Relaxed structures: Ba2Sn

Films of Ba2Sn with (010) faces were cut to different thicknesses. Each has the bulk's composition, and bare surfaces. The in-plane lattice was held at the bulk's, and all atoms relaxed.

Ba2Sn (Pnma), relaxed in PBEsol (Quantum ESPRESSO):
{"group": "Pnma", "cell": {"a": 8.544, "b": 5.585, "c": 10.55}, "sites": [["Ba", "4c", 0.0228, 0.25, 0.3184], ["Ba", "4c", 0.1571, 0.25, 0.9211], ["Sn", "4c", 0.2468, 0.25, 0.6043]]}

The (010) surface of Ba2Sn (Pnma), 5.5 Å film, relaxed in PBEsol (Quantum ESPRESSO):
12
Lattice="10.5532 0 0 0 8.5434 0 0 0 15.774" pbc="T T F"
Ba 9.307 1.173 6.047
Ba 6.522 5.444 6.047
Ba 3.393 0.378 6.62
Ba 1.884 4.65 6.62
Sn 6.228 2.226 7.177
Sn 9.602 6.497 7.177
Sn 0.951 2.046 8.597
Sn 4.326 6.318 8.597
Ba 8.669 3.894 9.154
Ba 7.16 8.165 9.154
Ba 4.031 3.099 9.727
Ba 1.246 7.371 9.727

The (010) surface of Ba2Sn (Pnma), 8.3 Å film, relaxed in PBEsol (Quantum ESPRESSO):
18
Lattice="10.5532 0 0 0 8.5434 0 0 0 18.548" pbc="T T F"
Ba 9.347 1.208 5.945
Ba 6.483 5.48 5.945
Sn 6.19 2.078 6.537
Sn 9.639 6.349 6.537
Ba 3.286 0.262 6.831
Ba 1.991 4.534 6.831
Sn 1.138 2.213 9.274
Ba 4.592 3.128 9.274
Ba 8.718 4.041 9.274
Sn 4.139 6.485 9.274
Ba 0.685 7.399 9.274
Ba 7.111 8.313 9.274
Ba 3.286 0.262 11.717
Ba 1.991 4.534 11.717
Sn 6.19 2.078 12.01
Sn 9.639 6.349 12.01
Ba 9.347 1.208 12.603
Ba 6.483 5.48 12.603

The (010) surface of Ba2Sn (Pnma), 11.1 Å film, relaxed in PBEsol (Quantum ESPRESSO):
24
Lattice="10.5532 0 0 0 8.5434 0 0 0 21.322" pbc="T T F"
Ba 9.387 1.31 6.068
Ba 6.443 5.582 6.068
Ba 3.246 0.336 6.748
Sn 6.191 2.179 6.726
Ba 2.031 4.608 6.748
Sn 9.638 6.451 6.726
Sn 1.041 2.16 8.991
Sn 4.236 6.432 8.991
Ba 8.679 4.127 9.17
Ba 7.151 8.399 9.17
Ba 4.412 2.965 9.468
Ba 0.865 7.237 9.468
Ba 9.689 1.307 11.854
Ba 6.141 5.578 11.854
Ba 3.402 0.144 12.151
Ba 1.874 4.416 12.151
Sn 6.318 2.112 12.331
Sn 9.512 6.383 12.331
Sn 0.915 2.093 14.596
Ba 8.523 3.936 14.574
Sn 4.362 6.364 14.596
Ba 7.307 8.208 14.574
Ba 4.11 2.962 15.254
Ba 1.166 7.233 15.254
